Relaxed structures: ZnAl2O4

One point defect at a time was put into ZnAl2O4: Zn vacancy; O interstitial; H interstitial. The perfect cell has 28 atoms. Its lattice was held, and the atoms relaxed.

A neutral Zn vacancy in ZnAl2O4 (Fd-3m), 28-atom cell, spin-polarized, relaxed in PBEsol (Quantum ESPRESSO):
{"group": "P-4m2", "cell": {"a": 5.726, "c": 8.098}, "sites": [["Al", "4j", 0, 0.2458, 0.3761], ["Al", "4k", 0.2499, 0.5, 0.1247], ["O", "4j", 0, 0.2207, 0.6119], ["O", "4j", 0, 0.2763, 0.1362], ["O", "4k", 0.2069, 0.5, 0.3574], ["O", "4k", 0.2782, 0.5, 0.888], ["Zn", "1a", 0, 0, 0], ["Zn", "2g", 0, 0.5, 0.7466]]}

A neutral O interstitial in ZnAl2O4 (Fd-3m), 28-atom cell, relaxed in PBEsol (Quantum ESPRESSO):
29
Lattice="0 4.0491 -4.0491 0 4.0491 4.0491 8.0983 0 0" pbc="T T T"
O 7.244 4.931 -3.152
O 0.938 3.115 -3.108
Al 7.139 3.047 -3.034
Al 1.011 5.008 -2.989
O 5.195 2.972 -2.92
O 2.836 5.06 -2.86
Zn 2.076 1.997 -1.992
Zn 6.272 5.888 -1.821
O 7.052 2.932 -1.18
O 1.121 5.145 -1.06
Al 5.129 3.051 -1.015
Al 3.04 5.023 -0.967
O 2.898 6.936 -1.045
O 0.934 0.882 -0.875
Al 1.038 7.06 -0.946
O 7.245 7.213 -0.868
O 3.2 3.114 -0.835
O 4.933 4.935 -0.839
Zn 4.058 0.057 -0.006
Zn 8.094 4.01 0.046
O 5.636 3.369 0.817
O 3.222 4.849 0.977
Al 5.104 5.151 1.027
Al 2.936 2.969 1.065
O 7.043 5.243 1.109
O 4.637 2.346 1.152
O 1.097 2.885 1.176
O 5.233 5.187 2.906
Al 7.14 5.074 3.018

A neutral H interstitial in ZnAl2O4 (Fd-3m), 28-atom cell, spin-polarized, relaxed in PBEsol (Quantum ESPRESSO):
{"group": "P2/m", "cell": {"a": 5.726, "b": 5.726, "c": 8.098, "beta": 90.0}, "sites": [["Al", "1b", 0, 0.5, 0], ["Al", "1c", 0, 0, 0.5], ["Al", "1e", 0.5, 0.5, 0], ["Al", "1g", 0.5, 0, 0.5], ["Al", "4o", 0.2511, 0.2491, 0.2492], ["H", "1f", 0, 0.5, 0.5], ["O", "2m", 0.0277, 0, 0.264], ["O", "2m", 0.4724, 0, 0.2623], ["O", "2n", 0.029, 0.5, 0.2315], ["O", "2n", 0.4735, 0.5, 0.2368], ["O", "4o", 0.2511, 0.2777, 0.0137], ["O", "4o", 0.254, 0.2186, 0.4854], ["Zn", "2m", 0.2498, 0, 0.8754], ["Zn", "2n", 0.2503, 0.5, 0.6255]]}
